Relaxed structures: InSn2

Films of InSn2 were cut with (001) or (100) faces. Each has the bulk's composition, and bare surfaces. Indices refer to the conventional cell of the ordered crystal (P21). On the tetragonal axes of the simpler crystal in which In and Sn aren't told apart, (001) is of the type {112} and (100) is of the type {552}. The in-plane lattice was held at the bulk's, and all atoms relaxed.

InSn2 (P21), relaxed in PBE (Quantum ESPRESSO):
{"group": "P2_1", "cell": {"a": 4.492, "b": 8.37, "c": 9.101, "beta": 97.01}, "sites": [["In", "2a", 0.2463, 0.2486, 0.7498], ["In", "2a", 0.4113, 0.7544, 0.914], ["Sn", "2a", 0.0786, 0.7454, 0.5826], ["Sn", "2a", 0.0897, 0.5032, 0.082], ["Sn", "2a", 0.2518, 0.002, 0.2465], ["Sn", "2a", 0.4171, 0.4963, 0.4165]]}

The (001) surface of InSn2 (P21), 9.0 Å film, relaxed in PBE (Quantum ESPRESSO):
12
Lattice="4.4905 0 0 0 8.3707 0 0 0 20.5361" pbc="T T F"
Sn 3.184 0.139 6.443
Sn 0.927 2.07 6.684
In 4.032 6.187 8.143
Sn 1.821 4.268 8.506
Sn 1.493 8.277 9.075
In 3.714 2.078 9.346
In 3.017 6.263 11.19
Sn 0.747 4.092 11.461
Sn 0.419 0.082 12.03
In 2.699 2.001 12.393
Sn 1.313 6.256 13.852
Sn 3.547 4.325 14.093

The (100) surface of InSn2 (P21), 8.9 Å film, relaxed in PBE (Quantum ESPRESSO):
24
Lattice="8.3707 0 0 0 9.1054 0 0 0 21.1634" pbc="T T F"
Sn 0.11 4.294 6.511
In 0.996 7.344 6.483
In 6.223 9.046 7.321
Sn 0.782 1.417 7.541
Sn 6.725 6.062 8.208
Sn 2.467 4.612 8.367
Sn 3.884 1.87 8.456
Sn 3.224 7.74 8.78
In 6.858 2.993 9.097
Sn 0.214 8.142 9.719
Sn 4.76 5.566 10.509
In 1.425 1.889 10.603
In 5.61 8.872 10.56
Sn 0.575 5.195 10.654
Sn 4.4 2.619 11.445
In 2.672 7.768 12.066
Sn 7.41 3.02 12.383
Sn 8.069 8.891 12.707
Sn 6.653 6.149 12.797
Sn 2.54 4.699 12.955
Sn 4.967 0.238 13.622
In 2.038 1.714 13.842
In 5.181 3.416 14.68
Sn 4.295 6.467 14.653
